Relaxed structures: TaVNi6

In TaVNi6, every Ni atom was replaced by Co or Au. Each began in the structure of TaVNi6, and the atoms and the lattice relaxed within its symmetry.

TaVNi6 (Cmmm), relaxed in BEEF-vdW (VASP):
{"group": "Cmmm", "cell": {"a": 5.089, "b": 7.376, "c": 5.098}, "sites": [["Ni", "2b", 0, 0.5, 0], ["Ni", "2d", 0, 0, 0.5], ["Ni", "8m", 0.25, 0.25, 0.2433], ["Ta", "2c", 0, 0.5, 0.5], ["V", "2a", 0, 0, 0]]}

TaVNi6 (Cmmm), relaxed in HSEsol (our DFT code):
{"group": "Cmmm", "cell": {"a": 4.957, "b": 7.202, "c": 4.96}, "sites": [["Ni", "2b", 0, 0.5, 0], ["Ni", "2d", 0, 0, 0.5], ["Ni", "8m", 0.25, 0.25, 0.2431], ["Ta", "2c", 0, 0.5, 0.5], ["V", "2a", 0, 0, 0]]}

TaVNi6 (Cmmm), relaxed in LDA (SIESTA):
{"group": "Cmmm", "cell": {"a": 4.944, "b": 7.147, "c": 4.955}, "sites": [["Ni", "2b", 0, 0.5, 0], ["Ni", "2d", 0, 0, 0.5], ["Ni", "8m", 0.25, 0.25, 0.2431], ["Ta", "2c", 0, 0.5, 0.5], ["V", "2a", 0, 0, 0]]}

TaVCo6 (Cmmm), spin-polarized, relaxed in r2SCAN (our DFT code) (doubtful):
{"group": "Cmmm", "cell": {"a": 5.067, "b": 7.255, "c": 5.08}, "sites": [["Co", "2b", 0, 0.5, 0], ["Co", "2d", 0, 0, 0.5], ["Co", "8m", 0.25, 0.25, 0.2395], ["Ta", "2c", 0, 0.5, 0.5], ["V", "2a", 0, 0, 0]]}

TaVCo6 (Cmmm), spin-polarized, relaxed in PBEsol (our DFT code):
{"group": "Cmmm", "cell": {"a": 5.009, "b": 7.137, "c": 5.025}, "sites": [["Co", "2b", 0, 0.5, 0], ["Co", "2d", 0, 0, 0.5], ["Co", "8m", 0.25, 0.25, 0.2403], ["Ta", "2c", 0, 0.5, 0.5], ["V", "2a", 0, 0, 0]]}

TaVCo6 (Cmmm), spin-polarized, relaxed in BEEF-vdW (VASP) (doubtful):
{"group": "Cmmm", "cell": {"a": 5.095, "b": 7.274, "c": 5.109}, "sites": [["Co", "2b", 0, 0.5, 0], ["Co", "2d", 0, 0, 0.5], ["Co", "8m", 0.25, 0.25, 0.2404], ["Ta", "2c", 0, 0.5, 0.5], ["V", "2a", 0, 0, 0]]}

TaVAu6 (Cmmm), spin-polarized, relaxed in PBEsol (our DFT code):
{"group": "Cmmm", "cell": {"a": 5.891, "b": 7.65, "c": 5.911}, "sites": [["Au", "2b", 0, 0.5, 0], ["Au", "2d", 0, 0, 0.5], ["Au", "8m", 0.25, 0.25, 0.2505], ["Ta", "2c", 0, 0.5, 0.5], ["V", "2a", 0, 0, 0]]}

TaVAu6 (Cmmm), spin-polarized, relaxed in BEEF-vdW (VASP):
{"group": "Cmmm", "cell": {"a": 6.031, "b": 7.875, "c": 6.048}, "sites": [["Au", "2b", 0, 0.5, 0], ["Au", "2d", 0, 0, 0.5], ["Au", "8m", 0.25, 0.25, 0.2526], ["Ta", "2c", 0, 0.5, 0.5], ["V", "2a", 0, 0, 0]]}

TaVAu6 (Cmmm), spin-polarized, relaxed in HSEsol (our DFT code):
{"group": "Cmmm", "cell": {"a": 5.889, "b": 7.703, "c": 5.884}, "sites": [["Au", "2b", 0, 0.5, 0], ["Au", "2d", 0, 0, 0.5], ["Au", "8m", 0.25, 0.25, 0.2525], ["Ta", "2c", 0, 0.5, 0.5], ["V", "2a", 0, 0, 0]]}

TaVAu6 (Cmmm), spin-polarized, relaxed in HSE06 (our DFT code):
{"group": "Cmmm", "cell": {"a": 5.944, "b": 7.872, "c": 5.903}, "sites": [["Au", "2b", 0, 0.5, 0], ["Au", "2d", 0, 0, 0.5], ["Au", "8m", 0.25, 0.25, 0.2544], ["Ta", "2c", 0, 0.5, 0.5], ["V", "2a", 0, 0, 0]]}

TaVAu6 (Cmmm), spin-polarized, relaxed in LDA (SIESTA):
{"group": "Cmmm", "cell": {"a": 5.866, "b": 7.553, "c": 5.876}, "sites": [["Au", "2b", 0, 0.5, 0], ["Au", "2d", 0, 0, 0.5], ["Au", "8m", 0.25, 0.25, 0.2499], ["Ta", "2c", 0, 0.5, 0.5], ["V", "2a", 0, 0, 0]]}
